Orthorhombic Pb3SrO4 from first principles

This crystal was derived from Ba3SrO4 (Cmmm) by replacing Ba by Pb.

How was it computed?
The geometry is from HSE06 (our DFT code, 420 eV cutoff) under symmetry constraints. Values from r2SCAN (our DFT code) and the machine-learned potential MACE-MPA-0 follow a separate relaxation.

Computing times, on virtual CPUs of a shared AMD EPYC server
Method | k-points | One run
HSE06 (our DFT code) | 4×4×7 | 57 s on 2 CPUs
r2SCAN (our DFT code) | 4×4×7 | 34 s on 1 CPU
TASK (VASP) | 4×4×7 | not given
r2SCAN+rVV10 (VASP) | 4×4×7 | not given
MACE-MPA-0 | n/a | under 1 s on 1 CPU
One run is the wall time to compute the 8-atom cell from scratch, at fixed geometry with those k-points, plus any analysis of its bands, orbitals and charges, which differs between methods.

A machine-learned potential finds that this structure, once disturbed, distorts and gains at least 57 meV per atom. Spin-orbit coupling is left out of the properties listed below, though the crystal holds Pb.

Where are the atoms?
The crystal is orthorhombic (Cmmm). Its primitive cell in POSCAR format:
Pb3SrO4
1.0
3.6833 -5.1959 0
3.6833 5.1959 0
0 0 3.6739
O Sr Pb
4 1 3
Direct
0.2581 0.2581 0.5
0.7419 0.7419 0.5
0.7451 0.2549 0
0.2549 0.7451 0
0.5 0.5 0
0 0 0
0 0.5 0.5
0.5 0 0.5

What is known of its stability?
At 0 K, PBEsol in our DFT code finds it unstable, with imaginary vibration at the zone centre (down to 176i cm⁻¹).

What does the calculation predict?
Property | Method and value
Band gap (eV) | HSE06 gives 0.52, r2SCAN gives 0.24
Formation energy (eV/atom) | HSE06 gives −1.279, r2SCAN gives −1.518, MACE-MPA-0 gives −1.526
Volume per atom (Å³) | HSE06 gives 17.58, r2SCAN gives 17.60, MACE-MPA-0 gives 18.25
Bulk modulus (GPa) | HSE06 gives 96, r2SCAN gives 98, MACE-MPA-0 gives 89
Shear modulus (GPa) | HSE06 gives 45, r2SCAN gives 45, MACE-MPA-0 gives 37

TASK in the program VASP disagrees on the band gap, giving 0.90 eV.